Relaxed structures: C6H9N3S2

Hydrostatic pressure was applied to C6H9N3S2. The atoms and the lattice relaxed at each pressure.

C6H9N3S2 (P21), at 0.5 GPa, relaxed in rVV10 (our DFT code):
{"group": "P2_1", "cell": {"a": 5.984, "b": 7.101, "c": 10.236, "beta": 91.46}, "sites": [["C", "2a", 0.1229, 0.484, 0.445], ["C", "2a", 0.3107, 0.5965, 0.6124], ["C", "2a", 0.3552, 0.458, 0.8389], ["C", "2a", 0.3619, 0.6377, 0.7536], ["C", "2a", 0.4256, 0.4958, 0.9813], ["C", "2a", 0.4325, 0.6371, 0.5031], ["H", "2a", 0.001, 0.9137, 0.617], ["H", "2a", 0.0099, 0.4402, 0.8853], ["H", "2a", 0.0698, 0.3802, 0.7286], ["H", "2a", 0.1367, 0.233, 0.8602], ["H", "2a", 0.2433, 0.7404, 0.7935], ["H", "2a", 0.3465, 0.5681, 0.2997], ["H", "2a", 0.4081, 0.2069, 0.5082], ["H", "2a", 0.4711, 0.2002, 0.2344], ["H", "2a", 0.4712, 0.3528, 0.8002], ["N", "2a", 0.1166, 0.5002, 0.5744], ["N", "2a", 0.1257, 0.3716, 0.8269], ["N", "2a", 0.3105, 0.5653, 0.3983], ["S", "2a", 0.2267, 0.5226, 0.094], ["S", "2a", 0.2967, 0.0113, 0.9898]]}

C6H9N3S2 (P21), at 0.5 GPa, relaxed in r2SCAN+D3(BJ) (VASP):
{"group": "P2_1", "cell": {"a": 5.968, "b": 7.055, "c": 10.105, "beta": 91.41}, "sites": [["C", "2a", 0.1248, 0.0151, 0.5519], ["C", "2a", 0.3076, 0.9019, 0.3871], ["C", "2a", 0.3484, 0.0432, 0.1616], ["C", "2a", 0.3535, 0.8614, 0.2455], ["C", "2a", 0.4104, 0.006, 0.0184], ["C", "2a", 0.4312, 0.8601, 0.4999], ["H", "2a", 0.0033, 0.0858, 0.6121], ["H", "2a", 0.0045, 0.0639, 0.1105], ["H", "2a", 0.071, 0.1208, 0.2692], ["H", "2a", 0.131, 0.2696, 0.1387], ["H", "2a", 0.2297, 0.7628, 0.2024], ["H", "2a", 0.3469, 0.9293, 0.7031], ["H", "2a", 0.4104, 0.2887, 0.4852], ["H", "2a", 0.4688, 0.1454, 0.203], ["H", "2a", 0.4824, 0.2953, 0.7645], ["N", "2a", 0.1156, 0.9993, 0.4215], ["N", "2a", 0.1225, 0.1314, 0.1711], ["N", "2a", 0.3121, 0.9325, 0.6029], ["S", "2a", 0.2053, 0.9884, 0.903], ["S", "2a", 0.3172, 0.4836, 0.0081]]}

C6H9N3S2 (P21), at 1 GPa, relaxed in rVV10 (our DFT code):
{"group": "P2_1", "cell": {"a": 5.918, "b": 6.905, "c": 10.177, "beta": 90.99}, "sites": [["C", "2a", 0.1185, 0.4891, 0.4388], ["C", "2a", 0.3059, 0.602, 0.6079], ["C", "2a", 0.3459, 0.4548, 0.8337], ["C", "2a", 0.3552, 0.6415, 0.7502], ["C", "2a", 0.415, 0.4891, 0.9774], ["C", "2a", 0.4331, 0.6419, 0.4988], ["H", "2a", 0.0051, 0.9383, 0.1214], ["H", "2a", 0.0059, 0.9181, 0.6242], ["H", "2a", 0.0596, 0.3772, 0.7215], ["H", "2a", 0.1216, 0.2253, 0.854], ["H", "2a", 0.2348, 0.7464, 0.7914], ["H", "2a", 0.3492, 0.57, 0.2937], ["H", "2a", 0.4034, 0.2105, 0.5116], ["H", "2a", 0.4633, 0.3475, 0.7935], ["H", "2a", 0.4759, 0.205, 0.2368], ["N", "2a", 0.1088, 0.5058, 0.5689], ["N", "2a", 0.1137, 0.3674, 0.8204], ["N", "2a", 0.3112, 0.5701, 0.3928], ["S", "2a", 0.2137, 0.5056, 0.0928], ["S", "2a", 0.3059, 0.0099, 0.9935]]}

C6H9N3S2 (P21), at 1 GPa, relaxed in r2SCAN+D3(BJ) (VASP):
{"group": "P2_1", "cell": {"a": 5.888, "b": 6.897, "c": 10.034, "beta": 91.52}, "sites": [["C", "2a", 0.121, 0.0085, 0.5587], ["C", "2a", 0.304, 0.8963, 0.391], ["C", "2a", 0.34, 0.046, 0.1658], ["C", "2a", 0.348, 0.8579, 0.248], ["C", "2a", 0.4016, 0.0134, 0.0211], ["C", "2a", 0.4348, 0.8574, 0.5033], ["H", "2a", 0.0018, 0.5788, 0.3796], ["H", "2a", 0.0107, 0.5638, 0.8825], ["H", "2a", 0.0605, 0.1216, 0.2765], ["H", "2a", 0.114, 0.2751, 0.1446], ["H", "2a", 0.2221, 0.7577, 0.2041], ["H", "2a", 0.3538, 0.9302, 0.7085], ["H", "2a", 0.4014, 0.2892, 0.4836], ["H", "2a", 0.4615, 0.1498, 0.2088], ["H", "2a", 0.4855, 0.2913, 0.7638], ["N", "2a", 0.1075, 0.9914, 0.4275], ["N", "2a", 0.1105, 0.1339, 0.1775], ["N", "2a", 0.3153, 0.929, 0.6081], ["S", "2a", 0.1943, 0.0065, 0.9037], ["S", "2a", 0.3238, 0.4866, 0.0067]]}

C6H9N3S2 (P21), at 1.5 GPa, relaxed in rVV10 (our DFT code):
{"group": "P2_1", "cell": {"a": 5.86, "b": 6.787, "c": 10.114, "beta": 90.45}, "sites": [["C", "2a", 0.1162, 0.4941, 0.434], ["C", "2a", 0.3026, 0.6062, 0.6046], ["C", "2a", 0.3389, 0.4525, 0.8304], ["C", "2a", 0.35, 0.6441, 0.748], ["C", "2a", 0.4068, 0.4835, 0.975], ["C", "2a", 0.4351, 0.6449, 0.4955], ["H", "2a", 0.0085, 0.9231, 0.6299], ["H", "2a", 0.017, 0.9376, 0.1257], ["H", "2a", 0.0522, 0.3758, 0.7165], ["H", "2a", 0.108, 0.2205, 0.85], ["H", "2a", 0.228, 0.7501, 0.7902], ["H", "2a", 0.3538, 0.5707, 0.2888], ["H", "2a", 0.3978, 0.2116, 0.514], ["H", "2a", 0.4574, 0.344, 0.7885], ["H", "2a", 0.4794, 0.2081, 0.238], ["N", "2a", 0.1026, 0.5114, 0.5645], ["N", "2a", 0.1045, 0.3649, 0.8161], ["N", "2a", 0.3136, 0.5737, 0.3884], ["S", "2a", 0.2033, 0.4912, 0.0925], ["S", "2a", 0.3133, 0.0075, 0.9951]]}
